Crystal record: SmNi2Si (Pnma)

The starting structure is that of SmPd2Ge (Pnma), with Pd replaced by Ni, and Ge replaced by Si.

VASP relaxed the atoms and the lattice in PBE, with PBE PAW potentials (Si, Ni_pv, Sm_3), a 520 eV cutoff, Gaussian smearing of 0.1 eV and 4×4×5 k-points along the computed cell's own vectors. The spins are collinear and spin–orbit coupling is left out, so no moment has an orbital part. An atom's moment is the part within a sphere round it, so the atoms' moments needn't add up to the cell's.

Computing times, on virtual CPUs of a shared Intel Xeon server
Method | k-points | Work | Runs | Total CPU time
PBE (VASP) | 4×4×5 | 1 cell of 16 atoms, relaxed | 4 | 2 h
A total includes any relaxation, mostly from another method's geometry, and further runs for band edges, spin states, other properties or references, whose cells and meshes can differ.

The 4f electrons of Sm are frozen in the core, as in Sm³⁺, so no computed moment includes theirs. By Hund's rules the free ion has 0.71 μB, from spin and orbit together, and a crystal's field can lower that. The PBE formation energy is against the pure elements, each relaxed by the same method, and has no fitted corrections. In a test on known compounds, such values lay typically 0.05 eV per atom from measured enthalpies, and over 0.18 in one case of ten. It doesn't show whether the crystal is stable against other compounds.

The crystal is orthorhombic, Pnma (No. 62), with a = 7.164 Å, b = 6.347 Å, c = 5.552 Å. These and the sites are of the conventional cell, and the computed one has 16 atoms.

Element | Site | Position | Spin moment in PBE, without the 4f electrons of Sm (μB)
Si | 4c | 0.3739, 1/4, 0.3470 | 0.00
Ni | 8d | 0.1678, 0.0580, 0.0889 | 0.00
Sm | 4c | 0.0308, 1/4, 0.6518 | 0.00

Property | Method and value
Net spin moment of the 16-atom cell, without the 4f electrons of Sm | PBE gives 0.00 μB
Formation energy | PBE gives −0.668 eV/atom
Volume | PBE gives 15.78 Å³ per atom

In PBE the state given has no atom with a moment of 0.1 μB or more, and no gap or one of under 0.1 eV. Its spins started with sizes of 1.5 μB on Ni. The crystal was first relaxed from a start with parallel spins, and two other patterns of signs were then tried at that geometry. Both ended with much the same moments as the first. An order that wasn't tried may lie lower. The relaxation kept the symmetry of the atoms and their starting spins. Any distortions of under 0.02 Å were then averaged out.